Relaxed structures: InTe

In InTe, every Te atom was replaced by S or Se. Each began in the structure of InTe, and the atoms and the lattice relaxed within its symmetry.

InTe (P63/mmc), unstable to distortion according to a learned potential, relaxed in PBEsol (VASP):
{"group": "P6_3/mmc", "cell": {"a": 4.244, "c": 7.585}, "sites": [["In", "2a", 0, 0, 0], ["Te", "2c", "1/3", "2/3", 0.25]]}

InS (P63/mmc), unstable to distortion according to a learned potential, relaxed in r2SCAN (VASP):
{"group": "P6_3/mmc", "cell": {"a": 3.842, "c": 7.042}, "sites": [["In", "2a", 0, 0, 0], ["S", "2c", "1/3", "2/3", 0.25]]}

InS (P63/mmc), unstable to distortion according to a learned potential, relaxed in PBEsol (VASP):
{"group": "P6_3/mmc", "cell": {"a": 3.798, "c": 7.001}, "sites": [["In", "2a", 0, 0, 0], ["S", "2c", "1/3", "2/3", 0.25]]}

InS (P63/mmc), unstable to distortion according to a learned potential, relaxed in PBE (Quantum ESPRESSO):
{"group": "P6_3/mmc", "cell": {"a": 3.884, "c": 7.076}, "sites": [["In", "2a", 0, 0, 0], ["S", "2c", "1/3", "2/3", 0.25]]}

InSe (P63/mmc), unstable to distortion according to a learned potential, relaxed in r2SCAN (VASP):
{"group": "P6_3/mmc", "cell": {"a": 4.022, "c": 7.258}, "sites": [["In", "2a", 0, 0, 0], ["Se", "2c", "1/3", "2/3", 0.25]]}

InSe (P63/mmc), unstable to distortion according to a learned potential, relaxed in PBE (Quantum ESPRESSO):
{"group": "P6_3/mmc", "cell": {"a": 4.071, "c": 7.294}, "sites": [["In", "2a", 0, 0, 0], ["Se", "2c", "1/3", "2/3", 0.25]]}

InSe (P63/mmc), held on the lattice of InTe, relaxed in r2SCAN (VASP):
{"group": "P6_3/mmc", "cell": {"a": 4.308, "c": 7.63}, "sites": [["In", "2a", 0, 0, 0], ["Se", "2c", "1/3", "2/3", 0.25]]}

InSe (P63/mmc), held on the lattice of InTe, relaxed in PBEsol (VASP):
{"group": "P6_3/mmc", "cell": {"a": 4.248, "c": 7.564}, "sites": [["In", "2a", 0, 0, 0], ["Se", "2c", "1/3", "2/3", 0.25]]}

InSe (P63/mmc), held on the lattice of InTe, relaxed in PBE (Quantum ESPRESSO):
{"group": "P6_3/mmc", "cell": {"a": 4.343, "c": 7.675}, "sites": [["In", "2a", 0, 0, 0], ["Se", "2c", "1/3", "2/3", 0.25]]}
